Relaxed structures: InGaN2

Biaxial strain was applied to InGaN2 in the (0001) plane. Positive strain is tensile. Indices refer to the conventional cell of the ordered crystal (R3m). On the cubic axes of the simpler crystal in which Ga and In aren't told apart, (0001) is of the type {111}. The atoms and the rest of the lattice relaxed, so that the only stress is the imposed one.

InGaN2 (R3m), +0.75% biaxial strain in the (0001) plane, relaxed in PBEsol (VASP):
{"group": "R3m", "cell": {"a": 3.375, "c": 16.479}, "sites": [["Ga", "3a", 0, 0, 0.5007], ["In", "3a", 0, 0, 0.0002], ["N", "3a", 0, 0, 0.1318], ["N", "3a", 0, 0, 0.6173]]}

InGaN2 (R3m), +1.5% biaxial strain in the (0001) plane, relaxed in PBEsol (VASP):
{"group": "R3m", "cell": {"a": 3.401, "c": 16.414}, "sites": [["Ga", "3a", 0, 0, 0.5006], ["In", "3a", 0, 0, 0.9997], ["N", "3a", 0, 0, 0.132], ["N", "3a", 0, 0, 0.6177]]}

InGaN2 (R3m), +2.25% biaxial strain in the (0001) plane, relaxed in PBEsol (VASP):
{"group": "R3m", "cell": {"a": 3.426, "c": 16.348}, "sites": [["Ga", "3a", 0, 0, 0.4996], ["In", "3a", 0, 0, 0.0007], ["N", "3a", 0, 0, 0.3819], ["N", "3a", 0, 0, 0.8678]]}

InGaN2 (R3m), +2.25% biaxial strain in the (0001) plane, other dimensions held, relaxed in PBEsol (VASP):
{"group": "R3m", "cell": {"a": 3.426, "c": 16.547}, "sites": [["Ga", "3a", 0, 0, 0.4992], ["In", "3a", 0, 0, 0.0004], ["N", "3a", 0, 0, 0.3822], ["N", "3a", 0, 0, 0.8682]]}
